Relaxed structures: Ti2AgCu

Superlattices of Ti2AgCu and Ti2AgLi were built with (001) interfaces. Each has n planes of Cu and then n of Li, and n was varied. Each stands free: its atoms and lattice relaxed, so the two kinds of layer share one in-plane lattice. The two pure crystals are given unstrained, in the same structure.

Ti4Ag2LiCu (P4mm), 2 + 2 superlattice, relaxed in PBE:
{"group": "P4mm", "cell": {"a": 2.898, "c": 31.892}, "sites": [["Ag", "1b", 0.5, 0.5, 0.0183], ["Ag", "1b", 0.5, 0.5, 0.2791], ["Ag", "1b", 0.5, 0.5, 0.5392], ["Ag", "1b", 0.5, 0.5, 0.7782], ["Cu", "1a", 0, 0, 0.7208], ["Cu", "1a", 0, 0, 0.9608], ["Li", "1a", 0, 0, 0.2203], ["Li", "1a", 0, 0, 0.4804], ["Ti", "1a", 0, 0, 0.0859], ["Ti", "1a", 0, 0, 0.3459], ["Ti", "1a", 0, 0, 0.6056], ["Ti", "1a", 0, 0, 0.8455], ["Ti", "1b", 0.5, 0.5, 0.1448], ["Ti", "1b", 0.5, 0.5, 0.4046], ["Ti", "1b", 0.5, 0.5, 0.6653], ["Ti", "1b", 0.5, 0.5, 0.9054]]}
